Relaxed structures: Y2Pt

In Y2Pt, one Pt atom in 8 was replaced by Zn, Pd or Ag. All runs used one cell of 24 atoms, in which the atoms and the lattice relaxed.

Zn substituting for Pt in Y2Pt (Pnma), 1 in 8, relaxed in r2SCAN:
24
Lattice="-7.129 4.8179 0.0046 7.129 4.8179 -0.0046 0.0058 4.8179 -8.8329" pbc="T T T"
Y -2.564 10.84 -8.131
Y 4.6 10.84 -8.145
Pt 1.707 6.022 -8.04
Pt 1.747 10.84 -7.975
Y -0.068 8.432 -7.352
Y -0.068 13.249 -7.352
Y -3.649 8.325 -5.911
Y 3.48 8.538 -5.916
Zn -1.851 10.84 -5.312
Pt -1.815 6.022 -5.245
Y 1.083 6.022 -5.155
Y 1.024 10.84 -5.107
Y -1.01 3.656 -3.653
Y -1.01 8.388 -3.653
Pt 1.868 3.607 -3.604
Pt 1.868 8.438 -3.604
Y -3.488 6.022 -2.947
Y 3.593 6.022 -2.899
Y 0.049 1.204 -1.483
Y 0.079 6.022 -1.431
Pt -1.722 3.625 -0.808
Pt -1.722 8.42 -0.808
Y -4.596 3.626 -0.729
Y 2.533 3.601 -0.734

Zn substituting for Pt in Y2Pt (Pnma), 1 in 8, relaxed in PBEsol:
24
Lattice="-7.0321 4.752 0.0044 7.0321 4.752 -0.0044 0.0055 4.752 -8.7385" pbc="T T T"
Y -2.502 10.692 -8.053
Y 4.553 10.692 -8.065
Pt 1.69 5.94 -7.939
Pt 1.711 10.692 -7.885
Y -0.072 8.31 -7.251
Y -0.072 13.074 -7.251
Y -3.605 8.213 -5.874
Y 3.427 8.419 -5.879
Zn -1.833 10.692 -5.26
Pt -1.787 5.94 -5.197
Y 1.086 5.94 -5.084
Y 1.023 10.692 -5.043
Y -1.019 3.596 -3.63
Pt 1.843 3.56 -3.556
Y -1.019 8.284 -3.63
Pt 1.843 8.32 -3.556
Y -3.433 5.94 -2.893
Y 3.554 5.94 -2.839
Y 0.058 1.188 -1.486
Y 0.084 5.94 -1.451
Pt -1.698 3.573 -0.811
Pt -1.698 8.307 -0.811
Y -4.551 3.574 -0.708
Y 2.481 3.554 -0.713

Zn substituting for Pt in Y2Pt (Pnma), 1 in 8, relaxed in HSE06:
24
Lattice="-7.1234 4.8652 0.0228 7.1234 4.8652 -0.0228 0.0283 4.8652 -8.8099" pbc="T T T"
Y -2.548 10.947 -8.112
Y 4.611 10.947 -8.14
Pt 1.724 6.082 -8.017
Pt 1.778 10.947 -7.949
Y -0.059 8.509 -7.345
Y -0.059 13.384 -7.345
Y -3.655 8.401 -5.887
Y 3.469 8.627 -5.91
Zn -1.848 10.947 -5.292
Pt -1.805 6.082 -5.227
Y 1.087 6.082 -5.138
Y 1.024 10.947 -5.09
Pt 1.884 3.639 -3.602
Y -0.983 3.699 -3.642
Y -0.983 8.464 -3.642
Pt 1.884 8.524 -3.602
Y -3.458 6.082 -2.94
Y 3.608 6.082 -2.879
Y 0.059 1.216 -1.475
Y 0.096 6.082 -1.407
Pt -1.72 3.659 -0.811
Pt -1.72 8.504 -0.811
Y 2.538 3.628 -0.739
Y -4.585 3.669 -0.716

Pd substituting for Pt in Y2Pt (Pnma), 1 in 8, relaxed in r2SCAN:
24
Lattice="-7.1471 4.8045 -0.0044 7.1471 4.8045 0.0044 -0.0054 4.8045 -8.814" pbc="T T T"
Y -2.573 10.81 -8.092
Y 4.593 10.81 -8.098
Pt 1.714 6.006 -8.014
Pt 1.722 10.81 -7.986
Y -0.064 8.404 -7.352
Y -0.064 13.216 -7.352
Y -3.651 8.361 -5.885
Y 3.496 8.454 -5.88
Pt -1.847 6.006 -5.218
Pd -1.851 10.81 -5.221
Y 1.035 6.006 -5.139
Y 1.008 10.81 -5.122
Y -1.018 3.624 -3.662
Y -1.018 8.387 -3.662
Pt 1.858 3.601 -3.602
Pt 1.858 8.41 -3.602
Y -3.516 6.006 -2.945
Y 3.627 6.006 -2.942
Y 0.056 1.201 -1.473
Y 0.065 6.006 -1.447
Pt -1.722 3.611 -0.803
Pt -1.722 8.4 -0.803
Y -4.597 3.603 -0.735
Y 2.55 3.603 -0.731

Pd substituting for Pt in Y2Pt (Pnma), 1 in 8, relaxed in PBEsol:
24
Lattice="-7.0607 4.7363 -0.0033 7.0607 4.7363 0.0033 -0.0041 4.7363 -8.7145" pbc="T T T"
Y -2.522 10.657 -8.009
Y 4.554 10.657 -8.017
Pt 1.697 5.92 -7.911
Pt 1.701 10.657 -7.888
Y -0.071 8.285 -7.245
Y -0.071 13.028 -7.245
Y -3.613 8.246 -5.841
Y 3.448 8.33 -5.837
Pt -1.823 5.92 -5.169
Pd -1.828 10.657 -5.173
Y 1.037 5.92 -5.068
Y 1.011 10.657 -5.053
Y -1.022 3.567 -3.636
Pt 1.835 3.551 -3.552
Y -1.022 8.273 -3.636
Pt 1.835 8.289 -3.552
Y -3.463 5.92 -2.888
Y 3.593 5.92 -2.884
Y 0.064 1.184 -1.477
Y 0.071 5.92 -1.459
Pt -1.702 3.559 -0.805
Pt -1.702 8.282 -0.805
Y -4.557 3.552 -0.713
Y 2.504 3.552 -0.71

Pd substituting for Pt in Y2Pt (Pnma), 1 in 8, relaxed in HSE06:
24
Lattice="-7.1452 4.8397 0.0005 7.1452 4.8397 -0.0005 0.0007 4.8397 -8.7908" pbc="T T T"
Y -2.569 10.889 -8.078
Y 4.595 10.889 -8.081
Pt 1.723 6.05 -7.989
Pt 1.729 10.889 -7.96
Y -0.069 8.463 -7.342
Y -0.069 13.315 -7.342
Y -3.669 8.423 -5.862
Y 3.476 8.516 -5.863
Pt -1.852 6.05 -5.207
Pd -1.856 10.889 -5.206
Y 1.024 6.05 -5.122
Y 1.005 10.889 -5.104
Y -1.011 3.654 -3.654
Y -1.011 8.445 -3.654
Pt 1.861 3.628 -3.592
Pt 1.861 8.471 -3.592
Y -3.5 6.05 -2.941
Y 3.637 6.05 -2.94
Y 0.074 1.21 -1.46
Y 0.085 6.05 -1.434
Pt -1.714 3.638 -0.805
Pt -1.714 8.461 -0.805
Y -4.587 3.631 -0.728
Y 2.558 3.629 -0.728

Ag substituting for Pt in Y2Pt (Pnma), 1 in 8, relaxed in r2SCAN:
24
Lattice="-7.1478 4.8229 -0.0023 7.1478 4.8229 0.0023 -0.0027 4.8229 -8.844" pbc="T T T"
Y -2.601 10.851 -8.17
Pt 1.697 6.029 -8.051
Y 4.6 10.851 -8.146
Pt 1.742 10.851 -7.982
Y -0.072 8.437 -7.372
Y -0.072 13.266 -7.372
Y -3.665 8.333 -5.923
Y 3.483 8.547 -5.921
Ag -1.845 10.851 -5.317
Pt -1.834 6.029 -5.244
Y 1.068 6.029 -5.162
Y 1.04 10.851 -5.107
Pt 1.877 3.619 -3.614
Y -1.002 3.677 -3.647
Y -1.002 8.38 -3.647
Pt 1.877 8.438 -3.614
Y -3.504 6.029 -2.95
Y 3.601 6.029 -2.906
Y 0.041 1.206 -1.482
Y 0.078 6.029 -1.42
Pt -1.728 3.629 -0.806
Pt -1.728 8.428 -0.806
Y -4.615 3.625 -0.736
Y 2.533 3.61 -0.734

Ag substituting for Pt in Y2Pt (Pnma), 1 in 8, relaxed in PBEsol:
24
Lattice="-7.0537 4.756 -0.0056 7.0537 4.756 0.0056 -0.0067 4.756 -8.7477" pbc="T T T"
Y -2.55 10.701 -8.092
Y 4.553 10.701 -8.063
Pt 1.673 5.945 -7.95
Pt 1.71 10.701 -7.89
Y -0.081 8.32 -7.267
Y -0.081 13.082 -7.267
Y -3.625 8.221 -5.885
Y 3.428 8.425 -5.879
Ag -1.828 10.701 -5.266
Pt -1.811 5.945 -5.196
Y 1.068 5.945 -5.092
Y 1.039 10.701 -5.039
Y -1.013 3.618 -3.624
Pt 1.849 3.571 -3.563
Y -1.013 8.272 -3.624
Pt 1.849 8.319 -3.563
Y -3.452 5.945 -2.896
Y 3.563 5.945 -2.845
Y 0.05 1.189 -1.486
Y 0.083 5.945 -1.439
Pt -1.704 3.577 -0.808
Pt -1.704 8.313 -0.808
Y -4.569 3.572 -0.717
Y 2.485 3.562 -0.712

Ag substituting for Pt in Y2Pt (Pnma), 1 in 8, relaxed in HSE06:
24
Lattice="-7.1465 4.8617 0.0087 7.1465 4.8617 -0.0087 0.0109 4.8617 -8.8203" pbc="T T T"
Y -2.592 10.939 -8.156
Y 4.604 10.939 -8.131
Pt 1.711 6.077 -8.025
Pt 1.758 10.939 -7.956
Y -0.071 8.503 -7.363
Y -0.071 13.375 -7.363
Y -3.677 8.404 -5.9
Y 3.47 8.612 -5.909
Ag -1.841 10.939 -5.3
Pt -1.833 6.077 -5.229
Y 1.063 6.077 -5.144
Y 1.046 10.939 -5.089
Pt 1.887 3.65 -3.606
Y -0.985 3.709 -3.638
Y -0.985 8.445 -3.638
Pt 1.887 8.504 -3.606
Y -3.48 6.077 -2.946
Y 3.615 6.077 -2.892
Y 0.051 1.215 -1.47
Y 0.097 6.077 -1.404
Pt -1.726 3.658 -0.809
Pt -1.726 8.497 -0.809
Y 2.539 3.633 -0.734
Y -4.608 3.659 -0.726
